Crystal record: NaLiSnTeO6 (R3)

NaLiSnTeO6 was built from Na2TiTeO6 (R3) by replacing 50% of the Na by Li in an ordered pattern, then replacing Ti by Sn.

HSE06: hybrid DFT (VASP), gave the structure
r2SCAN: meta-GGA DFT (VASP), relaxed for itself
SevenNet-l3i5: machine-learned potential, relaxed for itself
DD-PBE0: dielectric-dependent hybrid DFT (VASP), at the HSE06 geometry

Computing times, on virtual CPUs of a shared AMD EPYC server
Method | k-points | One run
HSE06 (VASP) | 3×3×3 | 3.9 min on 8 CPUs
r2SCAN (VASP) | 6×6×6 | 5 min on 2 CPUs
DD-PBE0 (VASP) | 3×3×3 | 3.2 min on 6 CPUs
HSE06+BSE (VASP) | 5×5×5 | 14 min on 16 CPUs
SevenNet-l3i5 | n/a | under 1 s on 1 CPU
One run is the wall time to compute the 10-atom cell from scratch, at fixed geometry with those k-points, plus any analysis of its bands, orbitals and charges, which differs between methods. One run of DD-PBE0 (VASP) leaves out the run for its permittivity. Semilocal runs correct the energies, forces and stresses of HSE06 (VASP) for a coarse k-mesh, and a single run's time leaves them out. The time of a method with +BSE in its name includes its semilocal bands and screening, but not the run whose gap it borrows.

Spin-orbit coupling is left out of the properties listed below, though the crystal holds Te. Optical values are for the mean permittivity over polarisations, from direct transitions, broadened by 0.1 eV or more, and lack excitons, local fields and phonons. They have a k-mesh of their own (12×12×12), which can leave them a few per cent off. For DD-PBE0 they come from the transitions of r2SCAN, all moved by the difference between the direct gaps, which can jump by a few tenths of an eV where that gap changes its k-point or its bands. For HSE06 they come from its own bands, often on a coarser mesh. The onset of absorption is not the band gap. In tests on known crystals, it was typically 23% too low in PBEsol and 8% too low in r2SCAN, but 9% too high with the hybrid HSE06. In tests on transparent crystals, the index at 589 nm was typically 11% too high in PBEsol and 6% too high in r2SCAN, and 3 or 4% off with the hybrid HSE06. In tests on known crystals, the index and extinction at 193 nm were typically 0.1 off, and at times 0.6. A method whose gap is too narrow can find absorption in a crystal that is really transparent at that wavelength. DD-PBE0 is a dielectric-dependent global hybrid on PBE, whose share of exact exchange is 1/ε∞. By the cell's electronic permittivity in PBEsol, 1/ε∞ is 30.8%. The HSE06 k-mesh is coarse, which can put its gap about 0.05 eV off.

The crystal is trigonal, R3 (No. 146, hexagonal axes), with a = 5.285 Å, c = 15.669 Å. Its sites are O 9b (0.3729, 0.0120, 0.0649), 9b (0.6384, 0.0277, 0.2041); Li 3a (0, 0, 0.0270); Na 3a (0, 0, 0.2761); Sn 3a (0, 0, 0.4756); Te 3a (0, 0, 0.7981). Na has 6 O at 2.29 to 2.58 Å; Li has 3 O at 2.03 Å; Sn has 6 O at 2.03 to 2.11 Å.

At 0 K, SevenNet-l3i5 finds no imaginary vibration in a supercell of 80 atoms.

Property | HSE06 | r2SCAN | SevenNet-l3i5 | DD-PBE0
Band gap (eV) | 4.64 | 3.46 | n/a | 5.95
Formation energy (eV/atom) | −1.603 | −1.748 | −1.548 | n/a
Volume per atom (Å³) | 12.63 | 12.21 | 13.09 | n/a
Onset of strong absorption (10 per μm), in eV | 5.71 | 4.50 | n/a | 6.76
Reflectance at 589 nm (%) | 7.0 | 8.9 | n/a | 6.7
Refractive index at 589 nm | 1.72 | 1.85 | n/a | 1.70
Extinction coefficient at 193 nm | 0.31 | 0.26 | n/a | 0.04
Bulk modulus (GPa) | n/a | n/a | 44 | n/a

In HSE06 the gap is indirect; the conduction edge is mainly O p, O s and Te s. Excitons were added by the Bethe-Salpeter equation (HSE06+BSE, in VASP), on PBEsol bands moved rigidly to the gap of HSE06. In tests, such excitons' binding energies lay up to 35% above those of published calculations. The ions are held still. In a polar crystal their screening weakens the real binding, at times severalfold if it is well under 1 eV. The equation's k-mesh and limited bands can put its refractive index 5% off, or 10% near the absorption edge. HSE06's gap is often 1 to 3 eV too narrow in a wide-gap crystal, and about 1 eV in a thin film, which puts the excitons too low by as much, and an index up to 15% too high. In HSE06+BSE, the lowest direct exciton's binding energy is 0.95 eV, the lowest bright exciton's energy is 3.83 eV and the mean refractive index at 589 nm is 1.91. The binding energy counts from the smallest direct gap, and that exciton is bright.